Computed properties of NdCuCoP2 (I-4m2)

This crystal was modelled from LaCuCoP2 (I-4m2) by replacing La by Nd.

Method
The geometry is from PBEsol (VASP, 500 eV cutoff) under symmetry constraints. Single-point runs followed with the hybrid HSE06 (VASP). Values from the machine-learned potential PET-OMat-S follow a separate relaxation.

Computing times, on virtual CPUs of a shared Intel Xeon server
Method | k-points | One run
PBEsol (VASP) | 10×10×10 | not given
HSE06 (VASP) | 8×8×8 | not given
PET-OMat-S | n/a | under 1 s on 1 CPU
PBEsol+DMFT (w2dynamics) | 14×14×14 | 5.3 min on 8 CPUs
One run is the wall time to compute the 5-atom cell from scratch, at fixed geometry with those k-points, plus any analysis of its bands, orbitals and charges, which differs between methods. HSE06 (VASP) takes its exact exchange from every second k-point along each axis. DMFT's k-points and times are for primitive cells, which can have fewer atoms, and one run covers its bands and all the iterations of its loop.

The formation energy's elemental references include orthorhombic P. Optical values are for the mean permittivity over polarisations, from direct transitions, broadened by 0.1 eV or more, and lack excitons, local fields and phonons. They have a k-mesh of their own (18×18×18), which can leave them a few per cent off. Free electrons have Gaussian fillings of 0.2 eV here, and an assumed damping of 0.1 eV. In tests on known metals, the reflectance of orange or red light was typically 5 points off, but up to 30 in coloured ones such as copper and gold. Where d or f shells are partly filled, semilocal DFT can put their empty levels several eV too low, or make an insulator a metal, and the spectrum is then far off. In tests on known crystals, the index and extinction at 193 nm were typically 0.1 off, and at times 0.6. PBEsol: Without U the 4f levels lie too near the Fermi level. HSE06: An open 4f shell can settle in one of several states. HSE06 tends to make a metal's bands too wide and its moments too large, so a GGA is often nearer to measurement. Bulk NdCuCoP2 was computed with parallel spins. At its relaxed geometry under PBEsol, the lower of two antiparallel starts ends within 15 meV per magnetic atom, so the true order is left open.

Properties
Property | Method and value
Formation energy (eV/atom) | PBEsol gives −0.891, PET-OMat-S gives −0.801
Spin moment per atom (μB) | PBEsol gives 0.63, HSE06 gives 0.60
Volume per atom (Å³) | PBEsol gives 14.39, PET-OMat-S gives 15.25
Reflectance at 589 nm (%) | PBEsol gives 50.7
Refractive index at 589 nm | PBEsol gives 2.66
Extinction coefficient at 193 nm | PBEsol gives 2.26

It has no band gap in PBEsol, and the states at the Fermi level are mainly Nd f. It has none in HSE06 either. Dynamical mean-field theory (PBEsol+DMFT in w2dynamics; U = 7.3 eV and J = 0.88 eV on Co d; a static U of 2 eV on P p; no 4f states) describes the paramagnet at 600 K. Such results depend on U and J, and some true Mott insulators stay metals. The paramagnet is a Fermi liquid. It has a mass enhancement of 1.2 and no large unscreened d moment.

Stability
At 0 K, PET-OMat-S finds no imaginary vibration in a supercell of 40 atoms.

Structure
data_NdCuCoP2
_symmetry_space_group_name_H-M 'I-4m2'
_symmetry_Int_Tables_number 119
_cell_length_a 3.851
_cell_length_b 3.851
_cell_length_c 9.701
_cell_angle_alpha 90
_cell_angle_beta 90
_cell_angle_gamma 90
loop_
_atom_site_label
_atom_site_fract_x
_atom_site_fract_y
_atom_site_fract_z
P1 0 0 0.3763
Co1 0 0.5 0.25
Cu1 0.5 0 0.25
Nd1 0 0 0